Tetragonal Ga4C2SSe from first principles

This crystal was derived from Al4C2SSe (I-4) by replacing Al by Ga.

Method
The geometry is from r2SCAN (VASP, 520 eV cutoff) under symmetry constraints. Values from the hybrid HSE06 (VASP) and PBEsol (GPAW) follow a separate relaxation.

Computing times, on virtual CPUs of a shared Intel Xeon server
Method | k-points | One run
r2SCAN (VASP) | 7×7×7 | not given
PBEsol (GPAW) | 7×7×7 | 1.7 min on 2 CPUs
MS2 (GPAW) | 7×7×7 | 4.1 min on 4 CPUs
M06-SX (VASP) | 3×3×3 | not given
HSE06 (VASP) | 3×3×3 | not given
RPA@r2SCAN (VASP) | n/a | not given
One run is the wall time to compute the 8-atom cell from scratch, at fixed geometry with those k-points, plus any analysis of its bands, orbitals and charges, which differs between methods. Semilocal runs correct the energies, forces and stresses of M06-SX (VASP) and HSE06 (VASP) for a coarse k-mesh, and a single run's time leaves them out. The RPA's time for a cell covers about twenty starts of its program, on the primitive cell and several k-meshes, which count as one run.

The formation energy's elemental references include diamond-cubic C and the S8 molecule. The HSE06 k-mesh is coarse, which can put its gap about 0.05 eV off.

Structure
The crystal is tetragonal (I-4). Its primitive cell in JSON:
{"lattice_angstrom": [[-2.5774, 2.5774, 4.9457], [2.5774, -2.5774, 4.9457], [2.5774, 2.5774, -4.9457]], "species": ["C", "C", "Ga", "Ga", "Ga", "Ga", "S", "Se"], "fractional": [[0.0, 0.0, 0.0], [0.25, 0.75, 0.5], [0.9582, 0.3724, 0.0766], [0.6276, 0.7042, 0.5858], [0.2958, 0.8816, 0.9234], [0.1184, 0.0418, 0.4142], [0.75, 0.25, 0.5], [0.5, 0.5, 0.0]]}

Ga has 2 C at 1.98 to 1.99, 1 S at 2.45 and 1 Se at 2.49 Å.

Properties
Property | r2SCAN | HSE06 | PBEsol
Band gap (eV) | 1.78 | 2.25 | 1.41
Formation energy (eV/atom) | −0.243 | −0.198 | −0.089
Volume per atom (Å³) | 16.43 | 16.41 | 16.70
Bulk modulus (GPa) | 109 | n/a | 111
Harmonic-mean electron mass (m_e) | 0.304 | 0.310 | 0.262
Harmonic-mean hole mass (m_e) | 0.30 | 0.31 | 0.27

In r2SCAN the gap is direct.

Stability
At 0 K, PBEsol finds no imaginary vibration at the zone centre. The RPA's numerical error is about 5 meV per atom in a crystal with a clear gap and 15 in one without, or at times three times that, so it doesn't resolve smaller differences. In RPA@r2SCAN (VASP), at the r2SCAN geometry, this crystal's formation energy from the elements is −0.290 eV/atom.